Crystal record: MgIn2GeN4 (Pmm2)

This crystal was built from MgSc2SnN4 (Pm; itself made from GaAlN2 by substitution) by replacing Sc by In, then replacing Sn by Ge.

r2SCAN: meta-GGA DFT (our DFT code), gave the structure
HSE06: hybrid DFT (our DFT code), at the r2SCAN geometry
PBEsol: plane-wave DFT (our DFT code), relaxed for itself

Computing times, on virtual CPUs of a shared AMD EPYC server
Method | k-points | One run
r2SCAN (our DFT code) | 8×10×6 | 1.7 min on 1 CPU
r2SCAN (GPAW) | 8×10×6 | not given
PBEsol (our DFT code) | 8×10×6 | 53 s on 1 CPU
LAK (VASP) | 8×10×6 | not given
HSE06 (our DFT code) | 4×6×3 | 81 s on 1 CPU
HISS (our DFT code) | 4×6×3 | 78 s on 1 CPU
One run is the wall time to compute the 8-atom cell from scratch, at fixed geometry with those k-points, plus any analysis of its bands, orbitals and charges, which differs between methods.

A machine-learned potential finds that this structure, once disturbed, distorts and gains at least 118 meV per atom. The density of states is a broadened average over interpolated bands, and can be 20% or more from the value at the Fermi level itself.

The crystal is orthorhombic (Pmm2). Its primitive cell in JSON:
{"lattice_angstrom": [[4.6196, 0.0, -0.0002], [0.0, 3.5133, 0.0], [0.0003, 0.0, 6.5613]], "species": ["N", "N", "N", "N", "Mg", "In", "In", "Ge"], "fractional": [[0.0591, 0.0, 0.3262], [0.5591, 0.0, 0.9639], [0.0591, 0.5, 0.8297], [0.5591, 0.5, 0.5344], [0.5591, 0.0, 0.353], [0.0591, 0.0, 0.009], [0.0591, 0.5, 0.5034], [0.5591, 0.5, 0.8137]]}

Band gap (eV): r2SCAN gives 0.04, HSE06 gives 0.73, PBEsol gives 0.00
Formation energy (eV/atom): r2SCAN gives −0.128, PBEsol gives −0.073
Volume per atom (Å³): r2SCAN gives 13.31, PBEsol gives 13.28
Density of states at E_F (states/eV per atom): PBEsol gives 0.05
Highest phonon at Γ (cm⁻¹): PBEsol gives 702

The hybrid HISS in our DFT code disagrees on the band gap, giving 1.32 eV.

At 0 K, PBEsol finds it unstable, with imaginary vibration at the zone centre (down to 346i cm⁻¹).